Relaxed structures: Mg2PtAg

In Mg2PtAg, every Mg atom was replaced by Zn, Cd or In. Each began in the structure of Mg2PtAg, and the atoms and the lattice relaxed within its symmetry.

Mg2PtAg (P4/mmm), relaxed in r2SCAN (our DFT code):
{"group": "P4/mmm", "cell": {"a": 3.087, "c": 7.05}, "sites": [["Ag", "1d", 0.5, 0.5, 0.5], ["Mg", "2g", 0, 0, 0.2293], ["Pt", "1c", 0.5, 0.5, 0]]}

Mg2PtAg (P4/mmm), relaxed in optB88-vdW (VASP):
{"group": "P4/mmm", "cell": {"a": 3.118, "c": 7.005}, "sites": [["Ag", "1d", 0.5, 0.5, 0.5], ["Mg", "2g", 0, 0, 0.2305], ["Pt", "1c", 0.5, 0.5, 0]]}

Mg2PtAg (P4/mmm), relaxed in r2SCAN-L (VASP):
{"group": "P4/mmm", "cell": {"a": 3.1, "c": 7.064}, "sites": [["Ag", "1d", 0.5, 0.5, 0.5], ["Mg", "2g", 0, 0, 0.2288], ["Pt", "1c", 0.5, 0.5, 0]]}

Mg2PtAg (P4/mmm), relaxed in r2SCAN+SOC (our DFT code):
{"group": "P4/mmm", "cell": {"a": 3.056, "c": 7.181}, "sites": [["Ag", "1d", 0.5, 0.5, 0.5], ["Mg", "2g", 0, 0, 0.2289], ["Pt", "1c", 0.5, 0.5, 0]]}

Mg2PtAg (P4/mmm), relaxed in HSE06 (our DFT code):
{"group": "P4/mmm", "cell": {"a": 3.114, "c": 6.999}, "sites": [["Ag", "1d", 0.5, 0.5, 0.5], ["Mg", "2g", 0, 0, 0.229], ["Pt", "1c", 0.5, 0.5, 0]]}

Mg2PtAg (P4/mmm), relaxed in WC (SIESTA):
{"group": "P4/mmm", "cell": {"a": 3.15, "c": 6.695}, "sites": [["Ag", "1d", 0.5, 0.5, 0.5], ["Mg", "2g", 0, 0, 0.2333], ["Pt", "1c", 0.5, 0.5, 0]]}

Zn2PtAg (P4/mmm), relaxed in r2SCAN (our DFT code):
{"group": "P4/mmm", "cell": {"a": 2.829, "c": 7.456}, "sites": [["Ag", "1d", 0.5, 0.5, 0.5], ["Pt", "1c", 0.5, 0.5, 0], ["Zn", "2g", 0, 0, 0.234]]}

Zn2PtAg (P4/mmm), relaxed in PBEsol (our DFT code):
{"group": "P4/mmm", "cell": {"a": 2.81, "c": 7.408}, "sites": [["Ag", "1d", 0.5, 0.5, 0.5], ["Pt", "1c", 0.5, 0.5, 0], ["Zn", "2g", 0, 0, 0.2362]]}

Zn2PtAg (P4/mmm), relaxed in optB88-vdW (VASP):
{"group": "P4/mmm", "cell": {"a": 2.858, "c": 7.56}, "sites": [["Ag", "1d", 0.5, 0.5, 0.5], ["Pt", "1c", 0.5, 0.5, 0], ["Zn", "2g", 0, 0, 0.2349]]}

Zn2PtAg (P4/mmm), relaxed in r2SCAN-L (VASP):
{"group": "P4/mmm", "cell": {"a": 2.849, "c": 7.53}, "sites": [["Ag", "1d", 0.5, 0.5, 0.5], ["Pt", "1c", 0.5, 0.5, 0], ["Zn", "2g", 0, 0, 0.2343]]}

Zn2PtAg (P4/mmm), relaxed in r2SCAN+SOC (our DFT code):
{"group": "P4/mmm", "cell": {"a": 2.827, "c": 7.456}, "sites": [["Ag", "1d", 0.5, 0.5, 0.5], ["Pt", "1c", 0.5, 0.5, 0], ["Zn", "2g", 0, 0, 0.2341]]}

Zn2PtAg (P4/mmm), relaxed in HSE06 (our DFT code):
{"group": "P4/mmm", "cell": {"a": 2.844, "c": 7.541}, "sites": [["Ag", "1d", 0.5, 0.5, 0.5], ["Pt", "1c", 0.5, 0.5, 0], ["Zn", "2g", 0, 0, 0.2306]]}

Zn2PtAg (P4/mmm), relaxed in WC (SIESTA):
{"group": "P4/mmm", "cell": {"a": 2.803, "c": 7.405}, "sites": [["Ag", "1d", 0.5, 0.5, 0.5], ["Pt", "1c", 0.5, 0.5, 0], ["Zn", "2g", 0, 0, 0.2373]]}

Cd2PtAg (P4/mmm), relaxed in r2SCAN (our DFT code):
{"group": "P4/mmm", "cell": {"a": 2.988, "c": 8.008}, "sites": [["Ag", "1d", 0.5, 0.5, 0.5], ["Cd", "2g", 0, 0, 0.2377], ["Pt", "1c", 0.5, 0.5, 0]]}

Cd2PtAg (P4/mmm), relaxed in PBEsol (our DFT code):
{"group": "P4/mmm", "cell": {"a": 2.948, "c": 7.99}, "sites": [["Ag", "1d", 0.5, 0.5, 0.5], ["Cd", "2g", 0, 0, 0.2394], ["Pt", "1c", 0.5, 0.5, 0]]}

Cd2PtAg (P4/mmm), relaxed in optB88-vdW (VASP):
{"group": "P4/mmm", "cell": {"a": 3.017, "c": 8.085}, "sites": [["Ag", "1d", 0.5, 0.5, 0.5], ["Cd", "2g", 0, 0, 0.2389], ["Pt", "1c", 0.5, 0.5, 0]]}

Cd2PtAg (P4/mmm), relaxed in r2SCAN-L (VASP):
{"group": "P4/mmm", "cell": {"a": 3.018, "c": 8.068}, "sites": [["Ag", "1d", 0.5, 0.5, 0.5], ["Cd", "2g", 0, 0, 0.238], ["Pt", "1c", 0.5, 0.5, 0]]}

Cd2PtAg (P4/mmm), relaxed in r2SCAN+SOC (our DFT code):
{"group": "P4/mmm", "cell": {"a": 2.984, "c": 8.015}, "sites": [["Ag", "1d", 0.5, 0.5, 0.5], ["Cd", "2g", 0, 0, 0.2378], ["Pt", "1c", 0.5, 0.5, 0]]}

Cd2PtAg (P4/mmm), relaxed in HSE06 (our DFT code):
{"group": "P4/mmm", "cell": {"a": 3.0, "c": 8.049}, "sites": [["Ag", "1d", 0.5, 0.5, 0.5], ["Cd", "2g", 0, 0, 0.235], ["Pt", "1c", 0.5, 0.5, 0]]}

Cd2PtAg (P4/mmm), relaxed in WC (SIESTA):
{"group": "P4/mmm", "cell": {"a": 2.962, "c": 7.885}, "sites": [["Ag", "1d", 0.5, 0.5, 0.5], ["Cd", "2g", 0, 0, 0.2406], ["Pt", "1c", 0.5, 0.5, 0]]}

In2PtAg (P4/mmm), relaxed in r2SCAN (our DFT code):
{"group": "P4/mmm", "cell": {"a": 3.4, "c": 6.533}, "sites": [["Ag", "1d", 0.5, 0.5, 0.5], ["In", "2g", 0, 0, 0.2354], ["Pt", "1c", 0.5, 0.5, 0]]}

In2PtAg (P4/mmm), relaxed in PBEsol (our DFT code):
{"group": "P4/mmm", "cell": {"a": 3.373, "c": 6.488}, "sites": [["Ag", "1d", 0.5, 0.5, 0.5], ["In", "2g", 0, 0, 0.2373], ["Pt", "1c", 0.5, 0.5, 0]]}

In2PtAg (P4/mmm), relaxed in optB88-vdW (VASP):
{"group": "P4/mmm", "cell": {"a": 3.436, "c": 6.639}, "sites": [["Ag", "1d", 0.5, 0.5, 0.5], ["In", "2g", 0, 0, 0.2354], ["Pt", "1c", 0.5, 0.5, 0]]}

In2PtAg (P4/mmm), relaxed in r2SCAN-L (VASP):
{"group": "P4/mmm", "cell": {"a": 3.432, "c": 6.594}, "sites": [["Ag", "1d", 0.5, 0.5, 0.5], ["In", "2g", 0, 0, 0.2349], ["Pt", "1c", 0.5, 0.5, 0]]}

In2PtAg (P4/mmm), relaxed in r2SCAN+SOC (our DFT code):
{"group": "P4/mmm", "cell": {"a": 3.395, "c": 6.545}, "sites": [["Ag", "1d", 0.5, 0.5, 0.5], ["In", "2g", 0, 0, 0.2353], ["Pt", "1c", 0.5, 0.5, 0]]}

In2PtAg (P4/mmm), relaxed in HSE06 (our DFT code):
{"group": "P4/mmm", "cell": {"a": 3.452, "c": 6.365}, "sites": [["Ag", "1d", 0.5, 0.5, 0.5], ["In", "2g", 0, 0, 0.2364], ["Pt", "1c", 0.5, 0.5, 0]]}

In2PtAg (P4/mmm), relaxed in WC (SIESTA) (doubtful: it relaxed to a cell whose proportions differ from the given one's by over 8%):
{"group": "P4/mmm", "cell": {"a": 3.484, "c": 6.149}, "sites": [["Ag", "1d", 0.5, 0.5, 0.5], ["In", "2g", 0, 0, 0.2408], ["Pt", "1c", 0.5, 0.5, 0]]}

Cd2PtAg (P4/mmm), held on the lattice of Mg2PtAg, relaxed in r2SCAN (our DFT code):
{"group": "P4/mmm", "cell": {"a": 3.087, "c": 7.05}, "sites": [["Ag", "1d", 0.5, 0.5, 0.5], ["Cd", "2g", 0, 0, 0.2428], ["Pt", "1c", 0.5, 0.5, 0]]}

Cd2PtAg (P4/mmm), held on the lattice of Mg2PtAg, relaxed in PBEsol (our DFT code):
{"group": "P4/mmm", "cell": {"a": 3.055, "c": 7.097}, "sites": [["Ag", "1d", 0.5, 0.5, 0.5], ["Cd", "2g", 0, 0, 0.2437], ["Pt", "1c", 0.5, 0.5, 0]]}

Cd2PtAg (P4/mmm), held on the lattice of Mg2PtAg, relaxed in optB88-vdW (VASP):
{"group": "P4/mmm", "cell": {"a": 3.117, "c": 7.008}, "sites": [["Ag", "1d", 0.5, 0.5, 0.5], ["Cd", "2g", 0, 0, 0.2444], ["Pt", "1c", 0.5, 0.5, 0]]}

Cd2PtAg (P4/mmm), held on the lattice of Mg2PtAg, relaxed in r2SCAN-L (VASP):
{"group": "P4/mmm", "cell": {"a": 3.1, "c": 7.064}, "sites": [["Ag", "1d", 0.5, 0.5, 0.5], ["Cd", "2g", 0, 0, 0.2438], ["Pt", "1c", 0.5, 0.5, 0]]}

Cd2PtAg (P4/mmm), held on the lattice of Mg2PtAg, relaxed in r2SCAN+SOC (our DFT code):
{"group": "P4/mmm", "cell": {"a": 3.056, "c": 7.182}, "sites": [["Ag", "1d", 0.5, 0.5, 0.5], ["Cd", "2g", 0, 0, 0.2429], ["Pt", "1c", 0.5, 0.5, 0]]}

Cd2PtAg (P4/mmm), held on the lattice of Mg2PtAg, relaxed in HSE06 (our DFT code):
{"group": "P4/mmm", "cell": {"a": 3.114, "c": 7.001}, "sites": [["Ag", "1d", 0.5, 0.5, 0.5], ["Cd", "2g", 0, 0, 0.2419], ["Pt", "1c", 0.5, 0.5, 0]]}

Cd2PtAg (P4/mmm), held on the lattice of Mg2PtAg, relaxed in WC (SIESTA):
{"group": "P4/mmm", "cell": {"a": 3.15, "c": 6.694}, "sites": [["Ag", "1d", 0.5, 0.5, 0.5], ["Cd", "2g", 0, 0, 0.2439], ["Pt", "1c", 0.5, 0.5, 0]]}
